Relaxed structures from a DFT study of Nb on Ti's site in Pb2ZrTiO6 (R3m)

They can include metastable forms and reference structures, such as a clean host or a free molecule. Learned potentials proposed many of the starting structures, and made any amorphous part.

A periodic cell (NbO36Pb12Ti5Zr6, charge +1), relaxed in r2SCAN:
60
Lattice="5.7339 -6.621 -4.7477 -2.867 8.2762 -4.7477 5.7339 6.621 4.7477" pbc="T T T"
O 4.211 2.438 -7.627
Nb 2.869 1.654 -6.287
O 5.748 -1.655 -5.306
O 4.308 0.822 -5.303
O 2.863 3.331 -5.317
O 1.431 5.812 -5.299
O 4.306 5.808 -5.294
O 7.163 5.785 -5.302
Pb 5.789 3.343 -4.769
Zr 5.75 0.013 -3.867
Zr 2.87 4.961 -3.881
Zr 8.606 4.973 -3.866
O 4.238 -0.9 -2.862
O 5.732 1.764 -2.861
O 1.337 4.116 -2.859
O 4.397 4.118 -2.859
O 2.863 6.71 -2.851
O 8.603 6.736 -2.884
O 1.514 9.037 -2.856
O 4.215 9.041 -2.854
O 7.252 9.047 -2.877
O 7.232 -0.907 -2.849
O 7.091 4.092 -2.85
Pb 5.743 -3.153 -2.474
Pb 0.139 6.562 -2.459
Pb 5.608 6.556 -2.46
Pb 2.872 1.65 -2.424
Pb 8.622 1.676 -2.439
Ti 2.865 -1.652 -1.499
Ti 8.613 -1.651 -1.494
Ti 0.005 3.306 -1.492
Ti 5.739 3.303 -1.494
Ti 2.871 8.292 -1.493
O 2.853 0.012 -0.577
O 8.61 0.013 -0.572
O 1.431 2.468 -0.563
O 4.302 2.474 -0.559
O 7.169 2.491 -0.55
O 10.042 2.481 -0.55
O 5.714 4.966 -0.561
O 1.445 7.444 -0.553
O 4.292 7.446 -0.556
O 7.161 7.443 -0.556
O 2.864 9.941 -0.554
O 4.306 12.41 -0.556
Pb 5.734 0.007 -0.038
Pb 8.603 4.92 -0.022
Pb 2.874 4.959 -0.029
Pb 5.689 9.949 -0.021
Zr 8.589 1.646 0.879
Zr 2.886 1.66 0.882
Zr 5.725 6.614 0.881
O 2.868 3.41 1.889
O 8.596 3.406 1.884
O 4.217 5.743 1.904
O 7.244 5.738 1.89
O 5.733 8.374 1.888
O 4.376 10.702 1.895
Pb 5.748 3.336 2.304
Pb 5.743 6.658 4.621

A periodic cell (NbO78Pb26Ti12Zr13, charge +1), relaxed in r2SCAN:
130
Lattice="11.4679 -3.3105 4.7477 8.6009 1.6552 -9.4954 2.867 8.2762 9.4954" pbc="T T T"
O 9.944 2.439 -7.638
Nb 8.603 1.656 -6.274
O 7.159 0.823 -5.318
O 10.045 0.825 -5.313
O 12.911 0.821 -5.318
O 15.779 0.83 -5.322
O 8.6 3.324 -5.318
Pb 11.521 3.342 -4.764
Zr 11.487 -0.005 -3.864
Zr 17.194 0.007 -3.873
Zr 8.603 4.98 -3.862
O 12.992 -0.889 -2.867
O 15.681 -0.875 -2.873
O 18.726 -0.877 -2.889
O 5.726 1.758 -2.876
O 11.478 1.754 -2.871
O 17.2 1.76 -2.871
O 7.076 4.097 -2.875
O 10.124 4.092 -2.875
O 12.825 4.092 -2.869
Pb 8.603 1.66 -2.418
Pb 14.339 1.666 -2.434
Pb 11.475 6.629 -2.436
Ti 14.333 -1.649 -1.498
Ti 5.735 3.311 -1.504
Ti 11.467 3.312 -1.501
Ti 17.2 3.314 -1.497
O 2.856 0.006 -0.574
O 8.602 0.006 -0.574
O 14.339 0.004 -0.565
O 4.294 2.486 -0.572
O 7.165 2.483 -0.573
O 10.031 2.485 -0.571
O 12.903 2.486 -0.569
O 15.77 2.482 -0.566
O 18.639 2.493 -0.568
O 11.468 4.97 -0.569
O 17.199 4.974 -0.573
O 10.04 7.455 -0.573
O 12.896 7.453 -0.573
Pb 5.742 0.005 -0.037
Pb 11.465 0.008 -0.033
Pb 17.153 0.028 -0.019
Pb 8.603 4.964 -0.037
Pb 14.336 4.972 -0.037
Zr 2.882 1.662 0.871
Zr 8.598 1.659 0.878
Zr 14.327 1.667 0.882
Zr 11.468 6.615 0.872
O 11.469 -1.553 1.878
O 4.39 0.777 1.877
O 7.082 0.773 1.876
O 10.116 0.78 1.877
O 12.81 0.786 1.88
O 15.847 0.782 1.876
O 2.869 3.413 1.876
O 8.595 3.414 1.878
O 14.337 3.42 1.878
O 20.072 3.416 1.88
O 9.945 5.743 1.875
O 12.988 5.743 1.876
O 18.723 5.741 1.878
O 7.254 5.761 1.877
O 15.677 5.765 1.877
O 11.471 8.381 1.863
Pb 8.612 -1.652 2.307
Pb 14.336 -1.646 2.31
Pb 5.736 3.314 2.311
Pb 11.47 3.318 2.308
Pb 17.208 3.312 2.314
Pb 8.477 8.211 2.279
Pb 14.469 8.211 2.286
Ti 5.743 0.006 3.247
Ti 11.467 0.006 3.244
Ti 8.602 4.964 3.246
Ti 14.334 4.964 3.247
Ti 20.072 4.969 3.247
O 10.037 -0.834 4.174
O 12.898 -0.828 4.176
O 5.73 1.659 4.18
O 11.466 1.661 4.181
O 17.201 1.657 4.176
O 4.3 4.135 4.181
O 7.161 4.136 4.173
O 10.034 4.143 4.182
O 12.897 4.143 4.182
O 15.77 4.14 4.176
O 18.635 4.141 4.18
O 8.589 6.625 4.174
O 14.342 6.622 4.177
O 20.074 6.627 4.173
Pb 8.599 1.658 4.714
Pb 14.34 1.654 4.711
Pb 5.724 6.624 4.715
Pb 11.47 6.574 4.729
Pb 17.213 6.621 4.712
Zr 5.747 3.318 5.632
Zr 11.468 3.32 5.621
Zr 17.188 3.302 5.615
Zr 8.588 8.273 5.632
O 7.264 2.44 6.626
O 9.961 2.419 6.625
O 12.971 2.415 6.625
O 15.672 2.438 6.626
O 5.738 5.069 6.625
O 11.468 5.067 6.626
O 17.222 5.057 6.625
O 4.38 7.401 6.624
O 7.075 7.4 6.627
O 10.118 7.397 6.618
O 12.819 7.4 6.619
Pb 11.474 0.141 7.037
Pb 8.602 4.98 7.062
Pb 14.337 4.976 7.061
Ti 14.341 1.66 7.997
Ti 5.733 6.625 7.995
Ti 11.47 6.628 7.993
O 12.898 0.838 8.926
O 14.334 3.318 8.919
O 7.165 5.798 8.93
O 10.033 5.799 8.924
O 12.902 5.798 8.922
O 15.765 5.795 8.921
O 18.63 5.787 8.924
Pb 11.477 3.323 9.461
Zr 8.617 4.961 10.365
Zr 14.336 4.972 10.367
O 12.82 4.095 11.372
O 8.584 6.717 11.372
Pb 14.341 4.982 14.116

A periodic cell (NbO36Pb12Ti5Zr6, charge +1), relaxed in r2SCAN:
60
Lattice="5.7339 -6.621 -4.7477 -2.867 8.2762 -4.7477 5.7339 6.621 4.7477" pbc="T T T"
O 4.273 2.295 -7.599
Nb 2.868 1.649 -6.27
O 5.832 -1.661 -5.305
O 4.201 0.714 -5.26
O 2.931 3.307 -5.289
O 1.358 5.703 -5.306
O 7.084 5.67 -5.302
O 4.23 5.892 -5.294
Pb 5.811 3.334 -4.797
Zr 5.766 0.011 -3.873
Zr 2.875 4.948 -3.88
Zr 8.6 4.981 -3.879
O 4.307 -1.004 -2.862
O 7.301 -0.816 -2.852
O 1.595 -0.75 -2.869
O 5.582 1.746 -2.85
O 1.361 4.041 -2.864
O 7.148 3.957 -2.87
O 2.697 6.707 -2.865
O 8.411 6.726 -2.873
O 1.57 9.158 -2.867
O 7.314 9.18 -2.884
O 4.445 4.214 -2.847
O 4.272 8.92 -2.84
Pb 5.681 -3.167 -2.494
Pb 8.624 1.747 -2.455
Pb 0.157 6.542 -2.482
Pb 5.651 6.57 -2.471
Pb 2.888 1.601 -2.436
Ti 2.832 -1.671 -1.498
Ti 8.575 -1.644 -1.491
Ti 0.009 3.302 -1.495
Ti 5.728 3.296 -1.493
Ti 2.873 8.29 -1.497
O 2.996 0.005 -0.579
O 1.359 2.372 -0.552
O 9.986 2.554 -0.554
O 5.827 4.957 -0.555
O 1.357 7.542 -0.565
O 7.078 7.542 -0.564
O 8.738 -0.013 -0.542
O 7.107 2.385 -0.545
O 4.258 2.571 -0.538
O 4.209 7.331 -0.546
O 2.931 9.92 -0.547
O 4.243 12.5 -0.548
Pb 5.685 -0.004 -0.064
Pb 2.883 4.947 -0.047
Pb 8.603 4.922 -0.043
Pb 5.703 9.967 -0.035
Zr 2.849 1.648 0.873
Zr 8.561 1.651 0.879
Zr 5.72 6.613 0.877
O 2.778 3.394 1.884
O 8.493 3.412 1.88
O 4.295 5.615 1.912
O 5.612 8.368 1.888
O 4.397 10.771 1.889
Pb 5.627 3.325 2.282
Pb 5.651 6.664 4.597

A periodic cell (NbO36Pb12Ti5Zr6, charge +1), relaxed in HSE06:
60
Lattice="5.7339 -6.621 -4.7477 -2.867 8.2762 -4.7477 5.7339 6.621 4.7477" pbc="T T T"
O 4.207 2.432 -7.637
Nb 2.869 1.655 -6.267
O 5.745 -1.66 -5.324
O 4.296 0.829 -5.314
O 2.863 3.314 -5.321
O 1.429 5.815 -5.318
O 4.306 5.809 -5.311
O 7.16 5.796 -5.312
Pb 5.791 3.351 -4.739
Zr 5.754 0.014 -3.86
Zr 2.872 4.964 -3.875
Zr 8.605 4.977 -3.859
O 4.237 -0.901 -2.882
O 7.231 -0.907 -2.866
O 5.728 1.761 -2.876
O 1.338 4.116 -2.879
O 4.393 4.117 -2.875
O 7.089 4.091 -2.871
O 2.862 6.708 -2.868
O 8.602 6.735 -2.885
O 1.513 9.038 -2.871
O 4.215 9.043 -2.87
O 7.255 9.046 -2.885
Pb 5.753 -3.146 -2.454
Pb 2.873 1.652 -2.385
Pb 8.623 1.681 -2.404
Pb 0.143 6.563 -2.441
Pb 5.613 6.556 -2.441
Ti 2.866 -1.653 -1.48
Ti 8.615 -1.65 -1.474
Ti 0.006 3.31 -1.48
Ti 5.739 3.303 -1.478
Ti 2.873 8.293 -1.476
O 2.852 0.002 -0.587
O 8.609 0.003 -0.58
O 1.421 2.474 -0.576
O 4.305 2.479 -0.57
O 7.161 2.495 -0.56
O 10.049 2.482 -0.566
O 5.716 4.961 -0.577
O 1.444 7.447 -0.571
O 7.172 7.446 -0.568
O 4.292 7.451 -0.574
O 2.865 9.93 -0.564
O 4.309 12.414 -0.57
Pb 5.736 0.011 -0.006
Pb 8.606 4.912 0.013
Pb 2.874 4.958 0.002
Pb 5.689 9.952 0.014
Zr 8.594 1.645 0.886
Zr 2.883 1.661 0.892
Zr 5.724 6.612 0.889
O 2.869 3.407 1.874
O 8.594 3.402 1.871
O 4.214 5.743 1.884
O 7.244 5.736 1.872
O 5.731 8.369 1.872
O 4.373 10.701 1.874
Pb 5.747 3.341 2.336
Pb 5.744 6.655 4.661

A periodic cell (NbO36Pb12Ti5Zr6, net moment 1 μB), relaxed in HSE06:
60
Lattice="5.7339 -6.621 -4.7477 -2.867 8.2762 -4.7477 5.7339 6.621 4.7477" pbc="T T T"
O 4.206 2.439 -7.653
Nb 2.87 1.654 -6.271
O 5.701 -1.702 -5.297
O 4.29 0.828 -5.308
O 2.861 3.309 -5.321
O 1.427 5.809 -5.324
O 4.308 5.795 -5.305
O 7.156 5.801 -5.297
Pb 5.804 3.367 -4.735
Zr 5.751 0.028 -3.863
Zr 2.868 4.949 -3.894
Zr 8.605 4.985 -3.855
O 4.227 -0.921 -2.877
O 5.711 1.762 -2.876
O 1.329 4.123 -2.876
O 4.393 4.13 -2.866
O 7.101 4.064 -2.875
O 2.852 6.691 -2.888
O 8.614 6.741 -2.889
O 1.453 9.022 -2.914
O 4.268 9.025 -2.913
O 7.263 9.043 -2.899
O 7.209 -0.935 -2.846
Pb 5.765 -3.1 -2.461
Pb 2.864 1.637 -2.407
Pb 8.627 1.718 -2.424
Pb 0.191 6.641 -2.426
Pb 5.568 6.596 -2.418
Ti 2.867 -1.648 -1.489
Ti 8.615 -1.646 -1.478
Ti 0.01 3.328 -1.489
Ti 5.735 3.306 -1.479
Ti 2.871 8.338 -1.532
O 2.84 0.004 -0.605
O 8.61 -0.003 -0.592
O 1.415 2.462 -0.595
O 4.308 2.464 -0.582
O 7.168 2.471 -0.586
O 10.047 2.457 -0.599
O 5.761 4.923 -0.557
O 7.189 7.438 -0.563
O 2.856 9.999 -0.558
O 4.308 12.42 -0.569
O 1.4 7.313 -0.52
O 4.345 7.316 -0.536
Pb 0.026 0.037 -0.083
Pb 5.733 0.046 -0.01
Pb 8.597 4.929 0.017
Pb 2.874 5.103 -0.015
Pb 5.672 9.941 0.012
Zr 2.866 1.713 0.875
Zr 8.614 1.65 0.86
Zr 5.719 6.609 0.884
O 2.867 3.403 1.906
O 8.59 3.395 1.86
O 4.219 5.725 1.904
O 7.259 5.723 1.874
O 5.75 8.365 1.857
O 4.361 10.665 1.865
Pb 5.744 3.359 2.345

A periodic cell (NbO36Pb12Ti5Zr6, charge +1), relaxed in DD-RSH-CAM:
60
Lattice="5.7339 -6.621 -4.7477 -2.867 8.2762 -4.7477 5.7339 6.621 4.7477" pbc="T T T"
O 4.209 2.432 -7.643
Nb 2.869 1.655 -6.262
O 5.747 -1.666 -5.332
O 4.295 0.83 -5.323
O 2.864 3.311 -5.327
O 1.426 5.816 -5.329
O 4.308 5.811 -5.323
O 7.159 5.798 -5.321
Pb 5.788 3.345 -4.717
Pb 2.868 8.291 -4.73
Zr 5.753 0.017 -3.858
Zr 2.87 4.963 -3.873
Zr 8.607 4.976 -3.853
O 4.24 -0.901 -2.886
O 7.23 -0.906 -2.872
O 5.731 1.761 -2.878
O 1.336 4.117 -2.884
O 4.394 4.121 -2.88
O 7.088 4.09 -2.879
O 2.861 6.708 -2.875
O 8.602 6.733 -2.891
O 1.514 9.039 -2.876
O 4.213 9.042 -2.875
O 7.256 9.047 -2.892
Pb 5.75 -3.144 -2.432
Pb 2.873 1.651 -2.374
Pb 8.623 1.681 -2.388
Pb 0.141 6.563 -2.417
Pb 5.612 6.554 -2.415
Ti 2.865 -1.652 -1.485
Ti 8.615 -1.647 -1.478
Ti 0.007 3.308 -1.484
Ti 5.739 3.302 -1.482
Ti 2.873 8.294 -1.478
O 2.854 0 -0.596
O 8.609 0.001 -0.585
O 1.422 2.474 -0.586
O 4.306 2.479 -0.58
O 7.16 2.493 -0.571
O 10.048 2.482 -0.577
O 5.717 4.957 -0.585
O 1.446 7.446 -0.581
O 4.289 7.448 -0.584
O 7.173 7.447 -0.578
O 2.865 9.928 -0.573
O 4.31 12.417 -0.579
Pb 0.012 0.036 -0.058
Pb 8.604 4.92 0.034
Pb 2.876 4.958 0.023
Pb 5.69 9.948 0.031
Zr 8.593 1.646 0.895
Zr 2.884 1.661 0.898
Zr 5.724 6.613 0.892
O 2.869 3.408 1.869
O 8.593 3.406 1.862
O 4.214 5.742 1.88
O 7.242 5.737 1.868
O 5.73 8.37 1.866
O 4.377 10.7 1.867
Pb 5.748 3.337 2.355

A periodic cell (NbO36Pb12Ti5Zr6, net moment 1 μB), relaxed in DD-RSH-CAM:
60
Lattice="5.7339 -6.621 -4.7477 -2.867 8.2762 -4.7477 5.7339 6.621 4.7477" pbc="T T T"
O 4.21 2.437 -7.658
Nb 2.871 1.654 -6.268
O 5.703 -1.706 -5.307
O 4.287 0.829 -5.315
O 2.862 3.308 -5.322
O 1.427 5.809 -5.334
O 4.305 5.797 -5.316
O 7.156 5.803 -5.307
Pb 5.803 3.367 -4.714
Zr 5.755 0.033 -3.865
Zr 2.865 4.955 -3.887
Zr 8.608 4.974 -3.86
O 4.229 -0.92 -2.883
O 7.211 -0.931 -2.855
O 5.713 1.765 -2.881
O 1.326 4.117 -2.884
O 4.397 4.129 -2.878
O 7.1 4.065 -2.883
O 2.851 6.691 -2.891
O 8.616 6.736 -2.897
O 1.457 9.027 -2.922
O 4.263 9.027 -2.922
O 7.263 9.041 -2.903
Pb 5.761 -3.098 -2.443
Pb 2.862 1.639 -2.376
Pb 8.626 1.715 -2.399
Pb 0.187 6.636 -2.402
Pb 5.57 6.591 -2.391
Ti 2.866 -1.645 -1.495
Ti 8.615 -1.645 -1.479
Ti 0.008 3.326 -1.487
Ti 5.736 3.306 -1.48
Ti 2.87 8.332 -1.539
O 2.844 0.003 -0.616
O 8.611 -0.002 -0.6
O 1.415 2.461 -0.6
O 4.311 2.465 -0.59
O 7.169 2.471 -0.596
O 10.042 2.457 -0.607
O 5.763 4.92 -0.565
O 7.192 7.438 -0.572
O 2.859 9.992 -0.569
O 4.309 12.424 -0.58
O 1.393 7.32 -0.533
O 4.349 7.319 -0.546
Pb 0.03 0.036 -0.057
Pb 5.73 0.045 0.015
Pb 8.598 4.927 0.039
Pb 2.87 5.104 -0.001
Pb 5.672 9.941 0.034
Zr 8.613 1.649 0.871
Zr 2.867 1.714 0.88
Zr 5.713 6.616 0.885
O 2.865 3.407 1.898
O 8.59 3.397 1.853
O 4.215 5.726 1.894
O 7.26 5.725 1.865
O 5.749 8.366 1.851
O 4.365 10.667 1.86
Pb 5.746 3.353 2.374
